Relaxed structures from a DFT study of Be on Al's site in Al2O3 (R-3c); Be relaxed off the site

They can include metastable forms, forms that only their symmetry keeps from distorting, and reference structures, such as a clean host or a free molecule. Many lattices were held, and may come from another functional.

A supercell with the defect (31 Al, 1 Be and 48 O atoms, charge -1), relaxed in r2SCAN:
80
Lattice="-4.7539 -8.2341 0 -9.5079 0 0 -4.7539 -2.7447 -8.6536" pbc="T T T"
Al -14.262 -8.234 -8.402
Al -9.506 -8.24 -8.414
Al -11.892 -4.115 -8.414
Al -7.126 -4.112 -8.414
O -8.615 -9.654 -7.603
O -13.324 -9.611 -7.576
O -15.923 -8.357 -7.576
O -11.151 -8.34 -7.576
O -8.779 -6.753 -7.57
O -13.539 -6.732 -7.576
O -10.969 -5.488 -7.57
O -6.217 -5.487 -7.577
O -13.562 -4.179 -7.602
O -8.777 -4.224 -7.57
O -11.156 -2.639 -7.576
O -6.347 -2.632 -7.603
Be -4.754 -2.744 -7.292
Al -11.899 -6.865 -6.724
Al -7.121 -6.872 -6.724
Al -9.504 -2.731 -6.724
Al -16.71 -9.665 -6.238
Al -11.799 -9.639 -6.238
Al -9.508 -5.489 -6.245
Al -14.277 -5.399 -6.238
O -14.994 -9.721 -5.42
O -12.61 -8.126 -5.42
O -7.866 -8.128 -5.416
O -15.182 -6.858 -5.42
O -10.431 -6.851 -5.402
O -12.613 -5.595 -5.416
O -7.867 -5.61 -5.402
O -10.226 -4.01 -5.402
O -8.045 -2.748 -5.416
O -10.263 -9.661 -5.333
O -5.519 -4.06 -5.332
O -12.741 -2.75 -5.332
Al -14.262 -8.234 -4.599
Al -9.512 -8.236 -4.556
Al -11.884 -4.113 -4.556
Al -7.127 -4.12 -4.555
Al -4.754 -2.745 -4.245
Al -11.887 -6.86 -4.092
Al -7.131 -6.864 -4.092
Al -9.506 -2.743 -4.092
O -6.211 -8.241 -3.257
O -13.539 -6.969 -3.256
O -8.774 -1.257 -3.256
O -10.974 -8.206 -3.214
O -8.777 -6.967 -3.241
O -11.154 -5.381 -3.241
O -6.422 -5.399 -3.213
O -8.592 -4.117 -3.241
O -3.827 -4.116 -3.235
O -11.128 -2.86 -3.213
O -6.405 -2.861 -3.234
O -4.03 -1.255 -3.235
Al -9.508 -5.489 -2.396
Al -4.755 -5.476 -2.416
Al -7.119 -1.378 -2.416
Al -2.388 -1.38 -2.416
Al -14.262 -8.234 -1.951
Al -9.506 -8.242 -1.928
Al -11.893 -4.114 -1.928
Al -7.125 -4.111 -1.928
O -12.615 -8.346 -1.092
O -7.857 -8.344 -1.08
O -10.229 -6.754 -1.075
O -5.482 -6.754 -1.093
O -12.804 -5.493 -1.08
O -8.053 -5.482 -1.074
O -10.241 -4.235 -1.074
O -5.481 -4.231 -1.073
O -7.863 -2.634 -1.08
O -3.105 -2.633 -1.074
O -10.427 -1.371 -1.092
O -5.676 -1.373 -1.073
Al -11.882 -6.865 -0.238
Al -7.129 -6.858 -0.238
Al -9.513 -2.746 -0.238
Al -4.754 -2.745 -0.239

A supercell with the defect (63 Al, 1 Be and 96 O atoms, charge -1), relaxed in r2SCAN:
160
Lattice="9.5079 -5.4894 -4.3268 0 10.9788 -4.3268 9.5079 5.4894 4.3268" pbc="T T T"
O 10.21 4.055 -7.606
O 7.915 5.599 -7.606
O 10.399 6.814 -7.606
Be 9.508 5.489 -7.286
Al 9.495 2.837 -6.235
Al 7.218 6.827 -6.235
Al 11.811 6.804 -6.235
O 8.587 1.379 -5.414
O 11.16 2.638 -5.416
O 6.212 5.485 -5.416
O 13.528 6.747 -5.414
O 4.029 6.753 -5.411
O 6.409 8.342 -5.414
O 11.152 8.346 -5.416
O 8.743 4.176 -5.333
O 11.028 5.483 -5.333
O 8.753 6.809 -5.333
Al 9.502 0.008 -4.573
Al 7.136 4.115 -4.556
Al 11.884 4.122 -4.556
Al 4.764 8.235 -4.573
Al 9.504 8.231 -4.556
Al 14.258 8.225 -4.573
Al 9.508 5.489 -4.245
Al 9.509 -2.749 -4.085
Al 7.131 1.373 -4.085
Al 11.882 1.375 -4.09
Al 4.757 5.491 -4.09
Al 14.262 5.489 -4.085
Al 2.372 9.608 -4.085
Al 7.131 9.607 -4.085
Al 11.885 9.603 -4.09
Al 16.642 9.61 -4.085
O 7.867 -2.855 -3.252
O 0.726 6.994 -3.253
O 17.555 8.24 -3.252
O 3.102 11.083 -3.252
O 5.485 -1.265 -3.244
O 10.236 -1.265 -3.248
O 8.05 -0.005 -3.246
O 12.801 -0.005 -3.246
O 5.478 1.257 -3.243
O 10.234 1.261 -3.246
O 7.837 2.834 -3.21
O 12.62 2.846 -3.243
O 3.104 2.857 -3.244
O 5.663 4.116 -3.243
O 10.437 4.116 -3.235
O 15.188 4.116 -3.243
O 3.103 5.384 -3.246
O 7.854 5.372 -3.235
O 12.643 5.37 -3.21
O 5.483 6.975 -3.246
O 10.233 6.981 -3.235
O 14.996 6.974 -3.246
O 3.295 8.236 -3.248
O 12.807 8.232 -3.246
O 8.043 8.264 -3.21
O 5.478 9.5 -3.246
O 10.241 9.506 -3.243
O 14.993 9.497 -3.248
O 7.857 11.095 -3.243
O 12.62 11.089 -3.246
Al 7.134 -1.387 -2.397
Al 11.882 -1.391 -2.403
Al 4.753 2.744 -2.401
Al 14.263 2.745 -2.401
Al 9.507 2.759 -2.417
Al 2.363 6.874 -2.403
Al 7.144 6.856 -2.417
Al 11.873 6.853 -2.417
Al 16.65 6.872 -2.397
Al 4.74 10.983 -2.397
Al 9.507 10.98 -2.401
Al 14.279 10.985 -2.403
Al 4.756 -0.001 -1.926
Al 9.507 0.002 -1.924
Al 14.259 -0.003 -1.925
Al 2.375 4.121 -1.925
Al 7.134 4.122 -1.929
Al 11.879 4.118 -1.929
Al 16.639 4.119 -1.926
Al 4.756 8.234 -1.924
Al 9.51 8.229 -1.929
Al 14.261 8.233 -1.924
Al 7.129 12.35 -1.926
Al 11.889 12.351 -1.925
O 3.834 -1.373 -1.086
O 8.587 -1.358 -1.074
O 13.342 -1.376 -1.084
O 6.4 -0.108 -1.08
O 11.159 -0.111 -1.083
O 15.911 -0.113 -1.087
O 4.022 1.481 -1.084
O 8.782 1.483 -1.077
O 13.537 1.478 -1.08
O 1.455 2.746 -1.087
O 6.202 2.748 -1.076
O 10.968 2.741 -1.078
O 15.722 2.743 -1.084
O 4.02 4.006 -1.08
O 8.779 4.003 -1.076
O 13.534 3.997 -1.076
O 18.288 4.007 -1.086
O 1.645 5.602 -1.084
O 6.398 5.599 -1.078
O 11.159 5.602 -1.076
O 15.91 5.597 -1.08
O 3.832 6.86 -1.083
O 8.585 6.864 -1.076
O 13.341 6.864 -1.077
O 6.401 8.122 -1.077
O 11.158 8.128 -1.078
O 15.899 8.116 -1.074
O 4.038 9.711 -1.074
O 8.787 9.723 -1.076
O 13.532 9.719 -1.083
O 6.214 10.98 -1.08
O 10.967 10.984 -1.08
O 8.78 12.244 -1.084
O 6.402 13.834 -1.086
O 11.158 13.835 -1.087
Al 9.508 5.489 -0.255
Al 2.373 1.37 -0.237
Al 7.129 1.375 -0.242
Al 11.887 1.37 -0.24
Al 16.643 1.37 -0.237
Al 4.751 5.488 -0.24
Al 14.26 5.487 -0.242
Al 7.134 9.607 -0.242
Al 11.886 9.61 -0.24
Al 9.507 13.728 -0.237
Al 4.743 2.74 0.243
Al 9.508 2.742 0.232
Al 14.272 2.738 0.243
Al 7.129 6.863 0.232
Al 11.887 6.863 0.232
Al 9.509 10.991 0.243
O 5.67 1.372 1.082
O 10.431 1.373 1.083
O 15.202 1.363 1.074
O 3.088 2.621 1.074
O 7.858 2.634 1.079
O 12.619 2.631 1.083
O 5.477 4.224 1.083
O 10.238 4.227 1.075
O 8.05 5.488 1.075
O 12.806 5.488 1.079
O 5.482 6.748 1.083
O 10.236 6.753 1.075
O 7.861 8.346 1.079
O 10.428 9.613 1.083
O 7.861 10.872 1.082
Al 7.129 4.116 1.922
Al 11.886 4.116 1.922
Al 9.508 8.236 1.922
Al 9.508 5.489 2.381
O 8.588 4.116 3.228
O 11.157 5.38 3.228
O 8.778 6.973 3.228

A supercell with the defect (31 Al, 1 Be and 48 O atoms, charge -1), relaxed in HSE06:
80
Lattice="-4.7509 -8.2288 0 -9.5018 0 0 -4.7509 -2.7429 -8.6486" pbc="T T T"
Al -14.253 -8.228 -8.398
Al -9.5 -8.236 -8.41
Al -11.885 -4.112 -8.409
Al -7.121 -4.109 -8.409
O -8.611 -9.65 -7.601
O -13.314 -9.604 -7.573
O -15.913 -8.352 -7.573
O -11.143 -8.334 -7.573
O -13.531 -6.726 -7.573
O -8.773 -6.749 -7.567
O -10.962 -5.484 -7.567
O -6.213 -5.483 -7.573
O -13.554 -4.174 -7.6
O -8.77 -4.221 -7.566
O -11.149 -2.637 -7.573
O -6.341 -2.63 -7.601
Be -4.751 -2.742 -7.293
Al -11.891 -6.86 -6.722
Al -7.116 -6.868 -6.722
Al -9.497 -2.729 -6.722
Al -16.7 -9.66 -6.234
Al -11.79 -9.632 -6.234
Al -9.502 -5.486 -6.242
Al -14.268 -5.395 -6.234
O -14.984 -9.715 -5.418
O -12.601 -8.121 -5.419
O -7.86 -8.123 -5.415
O -15.173 -6.853 -5.418
O -10.425 -6.846 -5.4
O -12.605 -5.591 -5.414
O -7.862 -5.607 -5.4
O -10.218 -4.007 -5.4
O -8.04 -2.746 -5.414
O -10.255 -9.654 -5.331
O -5.516 -4.057 -5.33
O -12.733 -2.75 -5.33
Al -14.253 -8.229 -4.599
Al -9.507 -8.231 -4.555
Al -11.876 -4.11 -4.555
Al -7.123 -4.118 -4.555
Al -4.751 -2.743 -4.245
Al -11.88 -6.855 -4.09
Al -7.126 -6.86 -4.09
Al -9.499 -2.741 -4.09
O -6.206 -8.235 -3.256
O -13.53 -6.964 -3.256
O -8.769 -1.255 -3.256
O -10.967 -8.201 -3.213
O -8.772 -6.963 -3.24
O -11.147 -5.377 -3.241
O -6.418 -5.395 -3.213
O -8.587 -4.115 -3.241
O -3.824 -4.113 -3.233
O -11.12 -2.859 -3.212
O -6.401 -2.859 -3.233
O -4.028 -1.254 -3.233
Al -9.502 -5.486 -2.397
Al -4.752 -5.473 -2.417
Al -7.114 -1.377 -2.417
Al -2.386 -1.379 -2.417
Al -14.253 -8.229 -1.951
Al -9.5 -8.237 -1.927
Al -11.886 -4.112 -1.927
Al -7.12 -4.108 -1.927
O -12.607 -8.341 -1.094
O -7.851 -8.338 -1.08
O -10.222 -6.749 -1.076
O -5.479 -6.749 -1.094
O -12.796 -5.489 -1.08
O -8.048 -5.478 -1.075
O -10.235 -4.232 -1.075
O -5.477 -4.228 -1.074
O -7.858 -2.632 -1.081
O -3.103 -2.631 -1.074
O -10.42 -1.37 -1.094
O -5.673 -1.372 -1.074
Al -11.874 -6.861 -0.241
Al -7.124 -6.853 -0.241
Al -9.507 -2.744 -0.241
Al -4.751 -2.743 -0.241

A supercell with the defect (31 Al, 1 Be and 48 O atoms, charge -1), relaxed in PBEsol:
80
Lattice="-4.7727 -8.2666 0 -9.5455 0 0 -4.7727 -2.7555 -8.6721" pbc="T T T"
Al -14.318 -8.266 -8.42
Al -9.542 -8.277 -8.428
Al -11.943 -4.13 -8.428
Al -7.151 -4.124 -8.428
O -8.647 -9.694 -7.615
O -13.375 -9.648 -7.593
O -15.986 -8.391 -7.593
O -11.197 -8.373 -7.595
O -13.594 -6.756 -7.593
O -8.815 -6.778 -7.588
O -11.01 -5.51 -7.588
O -6.24 -5.51 -7.596
O -13.618 -4.196 -7.614
O -8.811 -4.242 -7.588
O -11.2 -2.647 -7.595
O -6.372 -2.639 -7.614
Be -4.772 -2.755 -7.232
Al -11.945 -6.892 -6.744
Al -7.149 -6.899 -6.744
Al -9.542 -2.742 -6.744
Al -16.774 -9.699 -6.253
Al -11.849 -9.677 -6.253
Al -9.546 -5.511 -6.259
Al -14.331 -5.424 -6.253
O -15.054 -9.761 -5.433
O -10.294 -9.706 -5.36
O -12.658 -8.159 -5.433
O -7.894 -8.157 -5.429
O -15.243 -6.883 -5.433
O -10.474 -6.879 -5.416
O -12.662 -5.621 -5.429
O -7.896 -5.634 -5.416
O -5.539 -4.065 -5.359
O -10.266 -4.024 -5.416
O -12.802 -2.766 -5.359
O -8.08 -2.758 -5.428
Al -14.318 -8.267 -4.611
Al -9.55 -8.269 -4.573
Al -11.932 -4.129 -4.573
Al -7.155 -4.136 -4.572
Al -4.773 -2.756 -4.249
Al -11.934 -6.887 -4.1
Al -7.159 -6.892 -4.1
Al -9.543 -2.753 -4.1
O -6.233 -8.273 -3.265
O -13.593 -6.998 -3.264
O -11.2 -5.4 -3.251
O -8.624 -4.133 -3.251
O -8.811 -1.26 -3.264
O -11.014 -8.241 -3.226
O -8.813 -6.997 -3.25
O -6.448 -5.416 -3.226
O -3.842 -4.131 -3.247
O -11.175 -2.873 -3.225
O -6.428 -2.872 -3.246
O -4.047 -1.26 -3.246
Al -9.545 -5.511 -2.406
Al -4.774 -5.498 -2.425
Al -7.147 -1.383 -2.425
Al -2.397 -1.385 -2.425
Al -14.318 -8.266 -1.948
Al -9.544 -8.274 -1.931
Al -11.939 -4.131 -1.931
Al -7.153 -4.128 -1.931
O -12.663 -8.381 -1.097
O -7.886 -8.378 -1.084
O -10.27 -6.779 -1.08
O -5.503 -6.778 -1.098
O -12.857 -5.515 -1.084
O -8.086 -5.505 -1.079
O -10.28 -4.252 -1.079
O -5.501 -4.25 -1.079
O -7.893 -2.643 -1.084
O -3.117 -2.641 -1.079
O -10.471 -1.377 -1.097
O -5.701 -1.378 -1.078
Al -11.931 -6.894 -0.242
Al -7.155 -6.886 -0.242
Al -9.551 -2.753 -0.242
Al -4.773 -2.756 -0.245
